Tetragonal TaIrAl2 from first principles

TaIrAl2 was derived from TaIrCo2 (P4/mmm; itself made from TaCo3 by substitution) by replacing Co by Al.

The geometry is from PBE (VASP, 450 eV cutoff) under symmetry constraints. Values from the machine-learned potential MACE-MPA-0 follow a separate relaxation.

Computing times, on virtual CPUs of a shared server
Method | k-points | One run
PBE (VASP) | 9×9×9 | 21 s on 1 CPU
r2SCAN+rVV10 (VASP) | 9×9×9 | 2.8 min on 2 CPUs
MACE-MPA-0 | n/a | under 1 s on 1 CPU
One run is the wall time to compute the 4-atom cell from scratch, at fixed geometry with those k-points, plus any analysis of its bands, orbitals and charges, which differs between methods.

The plasma energy is the unscreened one, from the bands' slopes on the Fermi surface, which was sampled on a fine grid of its own, and not on the k-mesh. It is not the plasmon's energy, which is shifted by transitions between bands. Among metals that have been measured, Drude fits to optical data mostly come within 10% of such values for simple and noble metals. They are up to about 40% lower for transition metals and their compounds, and lower still for strongly correlated ones. The mean over directions is a root mean square. Spin-orbit coupling can matter with Ir and Ta: in tests on metals with 5d elements, it lowered the plasma energy by 5% typically and 17% at most. The product ρλ of resistivity and mean free path follows from the Fermi surface alone, which was sampled on a fine grid of its own, and not on the k-mesh. It assumes one mean free path λ for all electrons, and gives neither ρ nor λ by itself. The smaller it is, the less resistivity a thin film's or wire's surfaces add. As a guide to real films it is rough: among metals that have been measured, fits to resistivity against thickness match it for some, and are larger for most, at times tenfold. The mean over directions is a harmonic one, and can be far from the value in any one direction: here the values in the basal plane and along c differ by a factor of up to 2.1. Spin-orbit coupling can matter with Ir and Ta: in tests on W and Pt, it raised ρλ by 10 to 25%.

Tetragonal, P4/mmm (No. 123), with a = 3.986 Å, c = 3.884 Å
Al 2e (0, 1/2, 1/2)
Ta 1a (0, 0, 0)
Ir 1c (1/2, 1/2, 0)

Formation energy (eV/atom): PBE gives −0.479, MACE-MPA-0 gives −0.450
Volume per atom (Å³): PBE gives 15.43, MACE-MPA-0 gives 15.18
Drude plasma energy (mean over directions), in eV: PBE gives 5.29
Resistivity times mean free path, ρλ (mean over directions), in 10⁻¹⁶ Ω m²: PBE gives 12.2

It has no band gap in PBE, and the states at the Fermi level are mainly Ir d and Ta d.

At 0 K, PBE finds no imaginary vibration at the zone centre, though MACE-MPA-0 finds it unstable, with imaginary vibration in a supercell of 32 atoms (down to 35i cm⁻¹).